Computed properties of In2BNP2 (P3m1)

In2BNP2 was derived from In2GaNP2 (P3m1; itself made from InP by substitution) by replacing Ga by B.

The geometry is from PBEsol (Quantum ESPRESSO, 50 Ry cutoff) under symmetry constraints. Values from the machine-learned potential PET-MAD-S 1.6 follow a separate relaxation.

Computing times, on virtual CPUs of a shared server
Method | k-points | One run
PBEsol (Quantum ESPRESSO) | 11×11×4 | 78 s on 4 CPUs
PET-MAD-S 1.6 | n/a | under 1 s on 1 CPU
One run is the wall time to compute the 6-atom cell from scratch, at fixed geometry with those k-points, plus any analysis of its bands, orbitals and charges, which differs between methods.

A machine-learned potential finds that this structure, once disturbed, distorts and gains at least 772 meV per atom. The density of states is a broadened average over interpolated bands, and can be 20% or more from the value at the Fermi level itself. The formation energy's elemental references include orthorhombic P.

The crystal is trigonal (P3m1). Its primitive cell in JSON:
{"lattice_angstrom": [[3.7354, 0.0, 0.0], [-1.8677, 3.2349, 0.0], [0.0, 0.0, 9.2044]], "species": ["N", "P", "P", "B", "In", "In"], "fractional": [[0.3333, 0.6667, 0.3884], [0.0, 0.0, 0.7472], [0.6667, 0.3333, 0.1387], [0.6667, 0.3333, 0.3437], [0.0, 0.0, 0.0147], [0.3333, 0.6667, 0.6174]]}

At 0 K, PET-MAD-S 1.6 finds it unstable, with imaginary vibration at the zone centre (down to 331i cm⁻¹). In PBEsol it is unstable against its elements.

Method | Formation energy (eV/atom) | Volume per atom (Å³) | Density of states at E_F (states/eV per atom)
PBEsol | 0.660 | 18.54 | 0.17
PET-MAD-S 1.6 | 0.600 | 19.15 | n/a

It has no band gap in PBEsol.